Magnetic moments of Sr2NiSn2O7 (P-421m)

The starting structure is that of Sr2CoGe2O7 (P-421m), with Co replaced by Ni, and Ge replaced by Sn.

VASP relaxed the atoms and the lattice in PBE+U, with PBE PAW potentials (O, Ni_pv, Sr_sv, Sn_d), a 520 eV cutoff, Gaussian smearing of 0.05 eV, U = 6.2 eV on Ni d and 3×3×4 k-points along the computed cell's own vectors. r2SCAN was run once at that geometry, with no U, from the same starting spins. The spins are collinear and spin–orbit coupling is left out, so no moment has an orbital part. An atom's moment is the part within a sphere round it, so the atoms' moments needn't add up to the cell's. In a test, such moments on V to Ni lay typically 0.2 to 0.4 μB from measured ordered moments. In a test, a search of spin orders like the one below ended with antiparallel spins for three in four known antiferromagnets, and with parallel ones for seven in eight ferromagnets.

Computing times, on virtual CPUs of a shared server
Method | k-points | Work | Runs | Total CPU time
PBE+U (VASP) | 3×3×4 | 1 cell of 24 atoms, relaxed | 6 | 2.3 h
r2SCAN (VASP) | 3×3×4 | 1 cell of 24 atoms, fixed geometry | 1 | 58 min
A total includes any relaxation, mostly from another method's geometry, and further runs for band edges, spin states, other properties or references, whose cells and meshes can differ.

A machine-learned potential finds that the relaxed structure, once disturbed, distorts and gains about 42 meV per atom or more. The PBE+U formation energy is against the pure elements, each relaxed by the same method but with no U on Ni. It includes the fitted corrections of Wang et al. (2021) that the Materials Project uses: −0.687 eV for each O and −2.541 eV for each Ni. In a test on known compounds, such values lay typically 0.05 eV per atom from measured enthalpies, and over 0.18 in one case of ten. It doesn't show whether the crystal is stable against other compounds.

The crystal is tetragonal (P-421m). Its 24-atom cell in extended XYZ format, in Å:
24
Lattice="8.3673 0 0 0 8.3673 0 0 0 5.7588" pbc="T T T"
O 4.184 0 4.009
O 0 4.184 1.749
O 1.155 3.029 4.622
O 5.339 1.155 1.137
O 7.212 5.339 4.622
O 3.029 7.212 1.137
O 4.939 2.87 4.133
O 0.756 1.314 1.626
O 3.428 5.497 4.133
O 7.611 7.053 1.626
O 5.497 4.939 1.626
O 1.314 7.611 4.133
O 2.87 3.428 1.626
O 7.053 0.756 4.133
Ni 0 0 2.879
Ni 4.184 4.184 2.879
Sr 5.554 6.997 0.062
Sr 1.371 5.554 5.697
Sr 2.813 1.371 0.062
Sr 6.997 2.813 5.697
Sn 1.267 2.917 2.677
Sn 5.45 1.267 3.081
Sn 7.101 5.45 2.677
Sn 2.917 7.101 3.081

Spin moments in μB, in the same order of atoms:
PBE+U: 0.00 0.00 0.00 0.00 0.00 0.00 −0.03 0.03 −0.03 0.03 −0.03 0.03 −0.03 0.03 1.78 −1.78 0.00 0.00 0.00 0.00 0.00 0.00 0.00 0.00
r2SCAN: 0.00 0.00 0.00 0.00 0.00 0.00 −0.06 0.06 −0.06 0.06 −0.06 0.06 −0.06 0.06 1.64 −1.64 0.00 0.00 0.00 0.00 0.00 0.00 0.00 0.00

Net spin moment of the 24-atom cell: PBE+U gives 0.00 μB, r2SCAN gives 0.00 μB
Formation energy: PBE+U gives −2.211 eV/atom
Volume: PBE+U gives 16.80 Å³ per atom

In PBE+U the state given has antiparallel spins that cancel, and a gap at the computed k-points. Its spins started with sizes of 3 μB on Ni. The crystal was first relaxed from a start with parallel spins, and one other pattern of signs was then tried at that geometry. That lay 2 meV per atom of Ni below the first state, so it was relaxed in its turn and is the one given. The first had parallel spins, with a net moment of 4.00 μB for this cell. So small a difference leaves the true order open. The relaxation kept the symmetry of the atoms and their starting spins. Any distortions of under 0.02 Å were then averaged out.